Ba2MoCrO6 (I4/mmm)

The starting structure is Materials Project mp-1079901.

VASP relaxed the atoms and the lattice in PBE+U, with PBE PAW potentials (O, Cr_pv, Mo_pv, Ba_sv_GW), a 520 eV cutoff, Gaussian smearing of 0.05 eV, U = 3.7 eV on Cr d, U = 4.38 eV on Mo d and 5×5×5 k-points along the computed cell's own vectors. r2SCAN was run once at that geometry, with no U, from the same starting spins. Its potential for Cr has the 3p shell in the core. The spins are collinear and spin–orbit coupling is left out, so no moment has an orbital part. An atom's moment is the part within a sphere round it, so the atoms' moments needn't add up to the cell's. In a test, such moments on V to Ni lay typically 0.2 to 0.4 μB from measured ordered moments. In a test, a search of spin orders like the one below ended with antiparallel spins for three in four known antiferromagnets, and with parallel ones for seven in eight ferromagnets.

Computing times, on virtual CPUs of a shared server
Method | k-points | Work | Runs | Total CPU time
PBE+U (VASP) | 5×5×5 | 1 cell of 10 atoms, relaxed | 7 | 67 min
r2SCAN (VASP) | 5×5×5 | 1 cell of 10 atoms, fixed geometry | 1 | 9.4 min
A total includes any relaxation, mostly from another method's geometry, and further runs for band edges, spin states, other properties or references, whose cells and meshes can differ.

The PBE+U formation energy is against the pure elements, each relaxed by the same method but with no U on Cr or Mo. It includes the fitted corrections of Wang et al. (2021) that the Materials Project uses: −0.687 eV for each O, −1.999 eV for each Cr and −3.202 eV for each Mo. In a test on known compounds, such values lay typically 0.05 eV per atom from measured enthalpies, and over 0.18 in one case of ten. It doesn't show whether the crystal is stable against other compounds.

The crystal is tetragonal, I4/mmm (No. 139), with a = 5.784 Å, c = 7.984 Å. These and the sites are of the conventional cell, and the computed one has 10 atoms.

Element | Site | Position | Spin moment in PBE+U (μB) | Spin moment in r2SCAN (μB)
O | 4e | 0, 0, 0.2421 | 0.02 | 0.01
O | 8h | 0.2496, 0.2496, 0 | −0.03 | 0.01
Cr | 2b | 0, 0, 1/2 | 2.86 | 2.67
Mo | 2a | 0, 0, 0 | −0.89 | −0.76
Ba | 4d | 0, 1/2, 1/4 | 0.00 | 0.00

Net spin moment of the 10-atom cell: PBE+U gives 2.00 μB, r2SCAN gives 2.00 μB
Formation energy: PBE+U gives −2.704 eV/atom
Volume: PBE+U gives 13.35 Å³ per atom

In PBE+U the state given has antiparallel spins that don't cancel, and a gap at the computed k-points. Its spins started with sizes of 4 μB on Cr and 1 μB on Mo. The crystal was first relaxed from a start with parallel spins, and two other patterns of signs were then tried at that geometry. The lower lay 43 meV per atom of Cr or Mo below the first state, so it was relaxed in its turn and is the one given. The first had parallel spins, with a net moment of 4.00 μB for this cell. An order that wasn't tried may lie lower. The relaxation kept the symmetry of the atoms and their starting spins. Any distortions of under 0.02 Å were then averaged out.